Relaxed structures: Sc3Ru2Ni

In Sc3Ru2Ni, a fraction x of the Sc atoms was replaced by Hf. Every composition used one cell of 12 atoms with 6 of these sites, and the atoms and the lattice relaxed.

Sc3Ru2Ni (P4/mmm), relaxed in PBEsol (our DFT code):
{"group": "P4/mmm", "cell": {"a": 3.173, "c": 9.331}, "sites": [["Ni", "1d", 0.5, 0.5, 0.5], ["Ru", "2h", 0.5, 0.5, 0.1729], ["Sc", "1a", 0, 0, 0], ["Sc", "2g", 0, 0, 0.3328]]}

Sc3Ru2Ni (P4/mmm), relaxed in vdW-DF2 (VASP):
{"group": "P4/mmm", "cell": {"a": 3.278, "c": 9.645}, "sites": [["Ni", "1d", 0.5, 0.5, 0.5], ["Ru", "2h", 0.5, 0.5, 0.173], ["Sc", "1a", 0, 0, 0], ["Sc", "2g", 0, 0, 0.3324]]}

Sc3Ru2Ni (P4/mmm), relaxed in HSE06 (our DFT code):
{"group": "P4/mmm", "cell": {"a": 3.2, "c": 9.415}, "sites": [["Ni", "1d", 0.5, 0.5, 0.5], ["Ru", "2h", 0.5, 0.5, 0.1732], ["Sc", "1a", 0, 0, 0], ["Sc", "2g", 0, 0, 0.3307]]}

HfSc5Ru4Ni2 (I4/mmm), relaxed in r2SCAN (our DFT code):
{"group": "I4/mmm", "cell": {"a": 4.534, "c": 18.853}, "sites": [["Hf", "2a", 0, 0, 0], ["Ni", "4d", 0, 0.5, 0.25], ["Ru", "8g", 0, 0.5, 0.0853], ["Sc", "2b", 0, 0, 0.5], ["Sc", "4e", 0, 0, 0.1675], ["Sc", "4e", 0, 0, 0.334]]}

HfSc5Ru4Ni2 (I4/mmm), relaxed in HSE06 (our DFT code):
{"group": "I4/mmm", "cell": {"a": 4.536, "c": 18.863}, "sites": [["Hf", "2a", 0, 0, 0], ["Ni", "4d", 0, 0.5, 0.25], ["Ru", "8g", 0, 0.5, 0.0853], ["Sc", "2b", 0, 0, 0.5], ["Sc", "4e", 0, 0, 0.1663], ["Sc", "4e", 0, 0, 0.3352]]}

Hf3Sc3Ru4Ni2 (I4/mmm), relaxed in vdW-DF2 (VASP):
{"group": "I4/mmm", "cell": {"a": 4.654, "c": 19.399}, "sites": [["Hf", "2b", 0, 0, 0.5], ["Hf", "4e", 0, 0, 0.1669], ["Ni", "4d", 0, 0.5, 0.25], ["Ru", "8g", 0, 0.5, 0.0862], ["Sc", "2a", 0, 0, 0], ["Sc", "4e", 0, 0, 0.332]]}

Hf3Sc3Ru4Ni2 (I4/mmm), relaxed in r2SCAN (our DFT code):
{"group": "I4/mmm", "cell": {"a": 4.55, "c": 18.887}, "sites": [["Hf", "2b", 0, 0, 0.5], ["Hf", "4e", 0, 0, 0.1671], ["Ni", "4d", 0, 0.5, 0.25], ["Ru", "8g", 0, 0.5, 0.0863], ["Sc", "2a", 0, 0, 0], ["Sc", "4e", 0, 0, 0.3321]]}

Hf3Sc3Ru4Ni2 (I4/mmm), relaxed in HSE06 (our DFT code):
{"group": "I4/mmm", "cell": {"a": 4.553, "c": 18.891}, "sites": [["Hf", "2b", 0, 0, 0.5], ["Hf", "4e", 0, 0, 0.1664], ["Ni", "4d", 0, 0.5, 0.25], ["Ru", "8g", 0, 0.5, 0.0865], ["Sc", "2a", 0, 0, 0], ["Sc", "4e", 0, 0, 0.3326]]}

Hf5ScRu4Ni2 (I4/mmm), relaxed in r2SCAN (our DFT code):
{"group": "I4/mmm", "cell": {"a": 4.55, "c": 19.065}, "sites": [["Hf", "2a", 0, 0, 0], ["Hf", "4e", 0, 0, 0.1683], ["Hf", "4e", 0, 0, 0.3322], ["Ni", "4d", 0, 0.5, 0.25], ["Ru", "8g", 0, 0.5, 0.0861], ["Sc", "2b", 0, 0, 0.5]]}

Hf5ScRu4Ni2 (I4/mmm), relaxed in HSE06 (our DFT code):
{"group": "I4/mmm", "cell": {"a": 4.571, "c": 18.939}, "sites": [["Hf", "2a", 0, 0, 0], ["Hf", "4e", 0, 0, 0.1684], ["Hf", "4e", 0, 0, 0.3323], ["Ni", "4d", 0, 0.5, 0.25], ["Ru", "8g", 0, 0.5, 0.0864], ["Sc", "2b", 0, 0, 0.5]]}

Hf3Ru2Ni (P4/mmm), relaxed in PBEsol (our DFT code):
{"group": "P4/mmm", "cell": {"a": 3.18, "c": 9.613}, "sites": [["Hf", "1a", 0, 0, 0], ["Hf", "2g", 0, 0, 0.3372], ["Ni", "1d", 0.5, 0.5, 0.5], ["Ru", "2h", 0.5, 0.5, 0.1689]]}

Hf3Ru2Ni (P4/mmm), relaxed in HSE06 (our DFT code):
{"group": "P4/mmm", "cell": {"a": 3.21, "c": 9.643}, "sites": [["Hf", "1a", 0, 0, 0], ["Hf", "2g", 0, 0, 0.3374], ["Ni", "1d", 0.5, 0.5, 0.5], ["Ru", "2h", 0.5, 0.5, 0.1688]]}
